Hexagonal YNi2Ag3 from first principles

This crystal was modelled from YNi2Zn3 (P6/mmm) by replacing Zn by Ag.

r2SCAN: meta-GGA DFT (our DFT code), gave the structure
HSE06: hybrid DFT (our DFT code), relaxed for itself
PBEsol: plane-wave DFT (our DFT code), relaxed for itself
MACE-MPA-0: machine-learned potential, relaxed for itself

Computing times, on virtual CPUs of a shared AMD EPYC server
Method | k-points | One run
r2SCAN (our DFT code) | 9×9×10 | 58 s on 1 CPU
PBEsol (our DFT code) | 9×9×10 | 36 s on 1 CPU
r2SCAN+rVV10 (VASP) | 9×9×10 | not given
HSE06 (our DFT code) | 7×7×8 | 89 s on 6 CPUs
MACE-MPA-0 | n/a | under 1 s on 1 CPU
PBEsol+DMFT (w2dynamics) | 10×10×10 | not given
One run is the wall time to compute the 6-atom cell from scratch, at fixed geometry with those k-points, plus any analysis of its bands, orbitals and charges, which differs between methods. DMFT's k-points and times are for primitive cells, which can have fewer atoms, and one run covers its bands and all the iterations of its loop.

A machine-learned potential finds that this structure, once disturbed, distorts and gains at least 10 meV per atom. The properties listed below are for a state with no moment on Ni. HSE06 tends to make a metal's bands too wide and its moments too large, so a GGA is often nearer to measurement. The density of states is a broadened average over interpolated bands, and can be 20% or more from the value at the Fermi level itself.

The crystal is hexagonal (P6/mmm). Its primitive cell in JSON:
{"lattice_angstrom": [[5.3073, 0.0, 0.0], [-2.6537, 4.5963, 0.0], [0.0, 0.0, 4.2681]], "species": ["Ni", "Ni", "Ag", "Ag", "Ag", "Y"], "fractional": [[0.3333, 0.6667, 0.0], [0.6667, 0.3333, 0.0], [0.5, 0.0, 0.5], [0.5, 0.5, 0.5], [0.0, 0.5, 0.5], [0.0, 0.0, 0.0]]}

Property | r2SCAN | HSE06 | PBEsol | MACE-MPA-0
Formation energy (eV/atom) | −0.015 | −0.015 | −0.061 | −0.044
Volume per atom (Å³) | 17.35 | 17.64 | 16.95 | 18.09
Bulk modulus (GPa) | 116 | 105 | 124 | 92
Density of states at E_F (states/eV per atom) | 0.46 | 0.31 | 0.45 | n/a
Shear modulus (GPa) | 47 | 45 | 52 | 38
Debye temperature from elasticity (K) | 305 | 297 | 319 | 276
Highest phonon at Γ (cm⁻¹) | n/a | 277 | 292 | 250

It has no band gap in r2SCAN. It has none in HSE06 either. Dynamical mean-field theory (PBEsol+DMFT in w2dynamics; U = 8.5 eV and J = 0.93 eV on Ni d) describes the paramagnet at 600 K. Such results depend on U and J. The paramagnet is a Fermi liquid. It has a mass enhancement of 1.3 and no large unscreened d moment.

At 0 K, PBEsol finds a vibration that is very soft or unstable.